Relaxed structures: Zn2GeSiN4

In Zn2GeSiN4, a fraction x of the Zn atoms was replaced by Mg. Every composition used one cell of 16 atoms with 4 of these sites, and the atoms and the lattice relaxed.

MgZn3Ge2Si2N8 (P1), relaxed in r2SCAN (VASP):
16
Lattice="-0.024 0.0019 -5.349 0.0013 -5.095 0.0018 -6.3976 0.0016 0.0012" pbc="T T T"
N -2.607 -1.765 -5.042
Si -2.444 -0.011 -4.965
Mg -5.597 -5.087 -4.935
N -5.439 -2.088 -4.86
N -2.319 -4.603 -3.288
Ge -5.582 -2.588 -3.066
Zn -2.44 -2.57 -3.144
N -5.7 -4.435 -2.988
N -0.728 -1.886 -2.334
Ge -0.851 -0.034 -2.271
Zn -3.975 -0.022 -2.207
N -4.104 -2.056 -2.061
N -0.986 -4.619 -0.488
Si -3.968 -2.572 -0.392
Zn -0.828 -2.57 -0.414
N -3.796 -4.314 -0.314

MgZn3Ge2Si2N8 (P1), relaxed in PBEsol (VASP):
16
Lattice="-0.0246 0.0031 -5.3483 0.0014 -5.0978 0.003 -6.3884 0.0017 0.0004" pbc="T T T"
N -2.594 -1.77 -5.037
Si -2.44 -0.01 -4.961
Mg -5.59 -5.092 -4.933
N -5.439 -2.091 -4.862
N -2.322 -4.598 -3.279
Zn -2.436 -2.572 -3.15
Ge -5.576 -2.588 -3.066
N -5.687 -4.438 -2.982
N -0.734 -1.887 -2.33
Ge -0.851 -0.032 -2.266
Zn -3.97 -0.024 -2.202
N -4.092 -2.049 -2.068
N -0.981 -4.612 -0.485
Si -3.962 -2.575 -0.395
Zn -0.826 -2.574 -0.42
N -3.793 -4.321 -0.32

MgZn3Ge2Si2N8 (P1), relaxed in LDA (CP2K):
16
Lattice="-0.0239 0.004 -5.2959 0.0011 -5.0598 0.0038 -6.3288 0.0014 0.001" pbc="T T T"
N -2.568 -1.756 -4.986
Mg -5.543 0.004 -4.89
Si -2.416 -0.009 -4.913
N -5.388 -2.084 -4.805
N -2.293 -4.565 -3.243
Zn -2.408 -2.555 -3.114
Ge -5.526 -2.57 -3.031
N -5.643 -4.394 -2.942
N -0.718 -1.862 -2.309
Zn -3.934 -0.027 -2.186
Ge -0.842 -0.031 -2.245
N -4.06 -2.035 -2.05
N -0.979 -4.575 -0.491
Si -3.924 -2.557 -0.39
Zn -0.818 -2.558 -0.417
N -3.755 -4.289 -0.32

MgZnGeSiN4 (P1), relaxed in r2SCAN (VASP):
16
Lattice="-0.0228 0.0005 -5.3628 0.0028 -5.0874 0.0005 -6.4362 0.0035 0.0028" pbc="T T T"
N -2.626 -1.765 -5.08
Si -2.456 -0.018 -4.982
Mg -5.629 -5.074 -4.946
N -5.468 -2.086 -4.864
N -2.323 -4.62 -3.299
Mg -2.462 -2.538 -3.157
Ge -5.616 -2.58 -3.063
N -5.73 -4.429 -2.991
N -0.716 -1.887 -2.335
Ge -0.846 -0.04 -2.275
Zn -4 -0.02 -2.208
N -4.143 -2.054 -2.06
N -0.992 -4.613 -0.49
Si -4.001 -2.562 -0.398
Zn -0.825 -2.563 -0.42
N -3.816 -4.306 -0.309

MgZnGeSiN4 (P1), relaxed in PBEsol (VASP):
16
Lattice="-0.0237 0.0007 -5.3643 0.0033 -5.0922 0.0007 -6.4356 0.0042 0.0017" pbc="T T T"
N -2.618 -1.771 -5.086
Si -2.455 -0.018 -4.985
Mg -5.629 -5.08 -4.949
N -5.476 -2.09 -4.867
N -2.327 -4.627 -3.294
Mg -2.462 -2.542 -3.157
Ge -5.618 -2.581 -3.065
N -5.724 -4.433 -2.989
N -0.716 -1.888 -2.328
Ge -0.845 -0.038 -2.272
Zn -4.001 -0.02 -2.205
N -4.145 -2.046 -2.066
N -0.988 -4.608 -0.49
Si -4.002 -2.564 -0.402
Zn -0.823 -2.568 -0.424
N -3.818 -4.313 -0.316

Mg3ZnGe2Si2N8 (P1), relaxed in r2SCAN (VASP):
16
Lattice="-0.0201 0.001 -5.3691 -0.0015 -5.0768 0.001 -6.4885 -0.0018 0.0062" pbc="T T T"
N -2.668 -1.761 -5.056
Si -2.473 -0.015 -4.978
Mg -5.679 -5.063 -4.94
N -5.511 -2.095 -4.877
N -2.324 -4.589 -3.308
Zn -2.48 -2.556 -3.156
Ge -5.658 -2.583 -3.077
N -5.785 -4.43 -2.987
N -0.732 -1.888 -2.378
Ge -0.851 -0.036 -2.296
Mg -4.005 -5.065 -2.208
N -4.168 -2.072 -2.061
N -1.01 -4.634 -0.496
Si -4.035 -2.566 -0.374
Mg -0.854 -2.526 -0.419
N -3.849 -4.306 -0.283

Mg3ZnGe2Si2N8 (P1), relaxed in PBEsol (VASP):
16
Lattice="-0.0206 0.0021 -5.3707 -0.0019 -5.0834 0.002 -6.4989 -0.0022 0.0056" pbc="T T T"
N -2.673 -1.765 -5.049
Si -2.476 -0.013 -4.977
Mg -5.689 -5.071 -4.943
N -5.524 -2.099 -4.879
N -2.325 -4.584 -3.305
Zn -2.483 -2.557 -3.16
Ge -5.669 -2.586 -3.079
N -5.795 -4.435 -2.985
N -0.739 -1.889 -2.383
Ge -0.852 -0.034 -2.297
Mg -4.009 -5.072 -2.211
N -4.171 -2.076 -2.067
N -1.009 -4.641 -0.496
Si -4.043 -2.571 -0.374
Mg -0.858 -2.532 -0.417
N -3.858 -4.315 -0.281

Mg3ZnGe2Si2N8 (P1), relaxed in LDA (CP2K):
16
Lattice="-0.0192 0.0034 -5.3219 -0.0016 -5.0547 0.0032 -6.447 -0.0019 0.007" pbc="T T T"
N -2.658 -1.748 -4.993
Mg -5.642 -5.048 -4.901
Si -2.453 -0.011 -4.932
N -5.476 -2.092 -4.82
N -2.289 -4.552 -3.275
Zn -2.459 -2.544 -3.122
N -5.759 -4.396 -2.952
Ge -5.626 -2.574 -3.045
N -0.723 -1.864 -2.368
Ge -0.841 -0.033 -2.281
Mg -3.978 -5.048 -2.2
N -4.145 -2.073 -2.047
N -1.006 -4.621 -0.504
Si -4.011 -2.557 -0.365
Mg -0.856 -2.517 -0.409
N -3.822 -4.287 -0.276
